Trigonal SnHg2Se3 from first principles

SnHg2Se3 was modelled from PbHg2Se3 (P-3m1; itself made from PbSn2Se3 by substitution) by replacing Pb by Sn.

VASP relaxed the cell in r2SCAN, with PBE PAW potentials (Se, Sn_d, Hg), a 450 eV cutoff, Gaussian smearing of 0.1 eV. That geometry also served for the hybrid HSE06 (VASP) and RPA@r2SCAN (VASP). A copy was also relaxed with PBEsol (GPAW).

Computing times, on virtual CPUs of a shared Intel Xeon server
Method | k-points | One run
r2SCAN (VASP) | 10×10×4 | not given
r2SCAN (GPAW) | 10×10×4 | 2.6 min on 8 CPUs
PBEsol (GPAW) | 10×10×4 | 2.2 min on 2 CPUs
revTPSS (VASP) | 10×10×4 | not given
MS1 (VASP) | 10×10×4 | not given
HSE06 (VASP) | 8×8×4 | not given
M06-SX (VASP) | 8×8×4 | not given
RPA@r2SCAN (VASP) | n/a | not given
One run is the wall time to compute the 6-atom cell from scratch, at fixed geometry with those k-points, plus any analysis of its bands, orbitals and charges, which differs between methods. HSE06 (VASP) takes its exact exchange from every second k-point along each axis. M06-SX (VASP) takes its exact exchange from every second k-point along each axis. The RPA's time for a cell covers about twenty starts of its program, on the primitive cell and several k-meshes, which count as one run.

A machine-learned potential finds that this structure, once disturbed, distorts and gains at least 42 meV per atom. The RPA's numerical error is about 5 meV per atom in a crystal with a clear gap and 15 in one without, or at times three times that, so it doesn't resolve smaller differences. HSE06 tends to make a metal's bands too wide and its moments too large, so a GGA is often nearer to measurement. The density of states is a broadened average over interpolated bands, and can be 20% or more from the value at the Fermi level itself.

The crystal is trigonal, P-3m1 (No. 164), with a = 4.128 Å, c = 10.013 Å. Its sites are Se 2d (1/3, 2/3, 0.1674), 1b (0, 0, 1/2); Hg 2d (2/3, 1/3, 0.3413); Sn 1a (0, 0, 0).

Method | Formation energy (eV/atom) | Volume per atom (Å³) | Density of states at E_F (states/eV per atom)
r2SCAN | −0.242 | 24.63 | 0.23
HSE06 | n/a | n/a | 0.16
PBEsol | −0.270 | 23.78 | 0.21
RPA@r2SCAN | −0.231 | n/a | n/a

It has no band gap in r2SCAN. It has none in HSE06 or M06-SX either.

At 0 K, the machine-learned potential PET-OMAD-S finds a vibration that is very soft or unstable.